Relaxed structures: W2TiMoSe8

In W2TiMoSe8, one W atom in 4 (site 2 of 2) was replaced by Zr, Nb or Ta. All runs used one cell of 24 atoms, in which the atoms and the lattice relaxed.

W2TiMoSe8 (Cm), relaxed in r2SCAN+D3(BJ):
{"group": "Cm", "cell": {"a": 26.44, "b": 3.328, "c": 5.811, "beta": 102.69}, "sites": [["Mo", "2a", 0.125, 0.5, 0.9569], ["Se", "2a", 0.0613, 0, 0.7267], ["Se", "2a", 0.0613, 0.5, 0.2277], ["Se", "2a", 0.1886, 0.5, 0.3547], ["Se", "2a", 0.1888, 0, 0.8544], ["Se", "2a", 0.3097, 0, 0.6423], ["Se", "2a", 0.3127, 0.5, 0.1451], ["Se", "2a", 0.4372, 0.5, 0.2695], ["Se", "2a", 0.4402, 0, 0.7727], ["Ti", "2a", 0.375, 0.5, 0.5603], ["W", "2a", 0.125, 0, 0.4593], ["W", "2a", 0.375, 0, 0.0306]]}

W2TiMoSe8 (Cm), relaxed in rVV10:
{"group": "Cm", "cell": {"a": 26.676, "b": 3.382, "c": 5.903, "beta": 102.77}, "sites": [["Mo", "2a", 0.375, 0, 0.0429], ["Se", "2a", 0.0593, 0.5, 0.2277], ["Se", "2a", 0.0621, 0, 0.7295], ["Se", "2a", 0.1879, 0, 0.8554], ["Se", "2a", 0.1907, 0.5, 0.3589], ["Se", "2a", 0.3105, 0.5, 0.1446], ["Se", "2a", 0.3107, 0, 0.6445], ["Se", "2a", 0.4394, 0, 0.7729], ["Se", "2a", 0.4394, 0.5, 0.2735], ["Ti", "2a", 0.125, 0, 0.4409], ["W", "2a", 0.125, 0.5, 0.9689], ["W", "2a", 0.375, 0.5, 0.5404]]}

W2TiMoSe8 (Cm), relaxed in HSE06+D3(BJ):
{"group": "Cm", "cell": {"a": 25.426, "b": 3.263, "c": 5.699, "beta": 102.93}, "sites": [["Mo", "2a", 0.3749, 0, 0.0424], ["Se", "2a", 0.057, 0.5, 0.2264], ["Se", "2a", 0.0604, 0, 0.7274], ["Se", "2a", 0.1897, 0, 0.8567], ["Se", "2a", 0.1931, 0.5, 0.3621], ["Se", "2a", 0.3085, 0.5, 0.1418], ["Se", "2a", 0.3086, 0, 0.6431], ["Se", "2a", 0.4412, 0.5, 0.2745], ["Se", "2a", 0.4413, 0, 0.7753], ["Ti", "2a", 0.1251, 0, 0.4387], ["W", "2a", 0.1251, 0.5, 0.9712], ["W", "2a", 0.3749, 0.5, 0.5404]]}

Zr substituting for W (site 2 of 2) in W2TiMoSe8 (Cm), 1 in 4, relaxed in HSE06+D3(BJ):
24
Lattice="0.0008 -6.6299 -0.0013 1.1986 3.3137 -5.6519 11.4817 -1.6577 5.3964" pbc="T T T"
W 4.039 -1.657 -4.144
W 4.041 1.653 -4.139
Se 2.274 -3.317 -3.467
Se 2.269 -0.002 -3.46
Se 5.382 -3.314 -2.809
Se 5.382 -0.004 -2.804
Ti 3.404 -3.315 -1.13
Ti 3.403 -0.001 -1.129
Se 1.593 -4.974 -0.659
Se 1.594 -1.658 -0.655
Se 7.853 -3.251 -0.348
Se 7.853 -0.065 -0.347
Se 4.86 -4.972 0.029
Se 4.863 -1.659 0.039
Se 11.084 -3.249 0.34
Se 11.083 -0.068 0.341
W 9.25 -1.659 1.003
Zr 9.239 -4.973 1.059
Se 7.131 -4.972 2.541
Se 7.287 -1.657 2.581
Se 10.404 -1.657 3.239
Se 10.564 -4.972 3.265
Mo 8.661 -6.53 3.786
Mo 8.661 -3.415 3.787

Nb substituting for W (site 2 of 2) in W2TiMoSe8 (Cm), 1 in 4, relaxed in r2SCAN+D3(BJ):
24
Lattice="-0.0003 -6.7058 -0.0001 1.2187 3.3529 -5.7234 11.9441 -1.6758 5.5229" pbc="T T T"
W 4.168 -1.677 -4.164
W 4.17 1.677 -4.164
Se 2.389 -3.353 -3.49
Se 2.39 0 -3.49
Se 5.52 -3.352 -2.825
Se 5.52 0 -2.825
Ti 3.524 -3.353 -1.133
Ti 3.523 0 -1.133
Se 1.704 -5.03 -0.636
Se 1.705 -1.676 -0.636
Se 8.211 -3.329 -0.275
Se 8.211 -0.023 -0.275
Se 4.981 -5.029 0.059
Se 4.981 -1.677 0.06
Se 11.437 -3.328 0.415
Se 11.437 -0.023 0.415
Nb 9.614 -5.029 1.047
W 9.618 -1.676 1.028
Se 7.586 -5.029 2.627
Se 7.625 -1.676 2.602
Se 10.823 -5.029 3.313
Se 10.797 -1.676 3.274
Mo 9.008 -6.693 3.901
Mo 9.008 -3.364 3.901

Nb substituting for W (site 2 of 2) in W2TiMoSe8 (Cm), 1 in 4, relaxed in rVV10:
24
Lattice="0.0002 -6.8094 0 1.2357 3.4047 -5.8099 12.0607 -1.7027 5.5951" pbc="T T T"
W 4.213 -1.704 -4.227
W 4.214 1.703 -4.226
Se 2.398 -3.405 -3.547
Se 2.399 0 -3.547
Se 5.595 -3.404 -2.869
Se 5.594 0 -2.869
Ti 3.563 -3.405 -1.164
Ti 3.562 0 -1.164
Se 1.714 -5.108 -0.655
Se 1.714 -1.702 -0.655
Se 8.279 -3.383 -0.285
Se 8.279 -0.022 -0.285
Se 5.042 -5.107 0.051
Se 5.043 -1.703 0.052
Se 11.569 -3.383 0.418
Se 11.569 -0.023 0.418
W 9.714 -1.703 1.039
Nb 9.711 -5.107 1.059
Se 7.683 -1.703 2.635
Se 7.644 -5.107 2.657
Se 10.921 -1.703 3.322
Se 10.947 -5.107 3.357
Mo 9.097 -6.797 3.954
Mo 9.096 -3.418 3.954

Nb substituting for W (site 2 of 2) in W2TiMoSe8 (Cm), 1 in 4, relaxed in HSE06+D3(BJ):
24
Lattice="0.0001 -6.5724 0.0001 1.1946 3.2863 -5.6142 11.4433 -1.6433 5.3606" pbc="T T T"
W 4.023 -1.644 -4.109
W 4.024 1.643 -4.108
Se 2.248 -3.286 -3.438
Se 2.248 0 -3.438
Se 5.372 -3.286 -2.776
Se 5.371 -0.001 -2.775
Ti 3.388 -3.287 -1.12
Ti 3.387 0.001 -1.121
Se 1.571 -4.93 -0.655
Se 1.571 -1.643 -0.654
Se 7.819 -3.266 -0.319
Se 7.819 -0.02 -0.319
Se 4.854 -4.929 0.042
Se 4.855 -1.644 0.042
Se 11.047 -3.266 0.372
Se 11.046 -0.02 0.371
Nb 9.225 -4.929 0.985
W 9.228 -1.643 0.968
Se 7.207 -4.929 2.531
Se 7.243 -1.643 2.51
Se 10.437 -4.929 3.215
Se 10.413 -1.643 3.182
Mo 8.63 -6.563 3.787
Mo 8.63 -3.295 3.787

Ta substituting for W (site 2 of 2) in W2TiMoSe8 (Cm), 1 in 4, relaxed in r2SCAN+D3(BJ):
24
Lattice="-0.0002 -6.7034 0 1.2188 3.3517 -5.7214 11.9581 -1.6754 5.5236" pbc="T T T"
W 4.172 -1.677 -4.162
W 4.173 1.677 -4.162
Se 2.392 -3.352 -3.488
Se 2.393 0 -3.489
Se 5.524 -3.351 -2.822
Se 5.524 0 -2.823
Ti 3.527 -3.352 -1.132
Ti 3.527 0 -1.132
Se 1.708 -5.028 -0.636
Se 1.708 -1.675 -0.636
Se 8.224 -3.332 -0.27
Se 8.224 -0.019 -0.27
Se 4.984 -5.027 0.06
Se 4.985 -1.676 0.06
Se 11.444 -3.332 0.419
Se 11.444 -0.019 0.419
Ta 9.624 -5.027 1.049
W 9.626 -1.676 1.038
Se 7.6 -5.027 2.621
Se 7.629 -1.675 2.602
Se 10.833 -5.027 3.307
Se 10.815 -1.676 3.278
Mo 9.019 -6.697 3.897
Mo 9.019 -3.357 3.897

Ta substituting for W (site 2 of 2) in W2TiMoSe8 (Cm), 1 in 4, relaxed in rVV10:
24
Lattice="0.0002 -6.8072 0 1.2363 3.4036 -5.8081 12.0734 -1.7021 5.5949" pbc="T T T"
W 4.216 -1.703 -4.225
W 4.217 1.703 -4.224
Se 2.401 -3.404 -3.545
Se 2.403 0 -3.546
Se 5.599 -3.403 -2.866
Se 5.598 0 -2.867
Ti 3.566 -3.404 -1.163
Ti 3.566 0 -1.163
Se 1.717 -5.106 -0.655
Se 1.717 -1.701 -0.654
Se 8.291 -3.385 -0.282
Se 8.291 -0.019 -0.282
Se 5.046 -5.105 0.052
Se 5.046 -1.702 0.053
Se 11.576 -3.385 0.42
Se 11.576 -0.019 0.42
W 9.722 -1.702 1.05
Ta 9.72 -5.106 1.06
Se 7.685 -1.702 2.633
Se 7.657 -5.106 2.652
Se 10.938 -1.702 3.324
Se 10.956 -5.106 3.352
Mo 9.107 -6.801 3.949
Mo 9.107 -3.41 3.949

Ta substituting for W (site 2 of 2) in W2TiMoSe8 (Cm), 1 in 4, relaxed in HSE06+D3(BJ):
24
Lattice="0.0002 -6.5733 0 1.1957 3.2866 -5.6127 11.465 -1.6437 5.3615" pbc="T T T"
W 4.03 -1.644 -4.108
W 4.031 1.643 -4.107
Se 2.255 -3.287 -3.437
Se 2.255 0 -3.437
Se 5.379 -3.286 -2.773
Se 5.378 -0.001 -2.773
Ti 3.394 -3.287 -1.118
Ti 3.393 0 -1.119
Se 1.576 -4.931 -0.654
Se 1.577 -1.644 -0.653
Se 7.836 -3.267 -0.318
Se 7.836 -0.019 -0.318
Se 4.86 -4.93 0.043
Se 4.861 -1.644 0.044
Se 11.063 -3.267 0.373
Se 11.063 -0.02 0.373
Ta 9.242 -4.93 0.986
W 9.243 -1.644 0.977
Se 7.224 -4.93 2.53
Se 7.253 -1.643 2.51
Se 10.454 -4.93 3.214
Se 10.435 -1.644 3.184
Mo 8.647 -6.569 3.784
Mo 8.646 -3.291 3.784
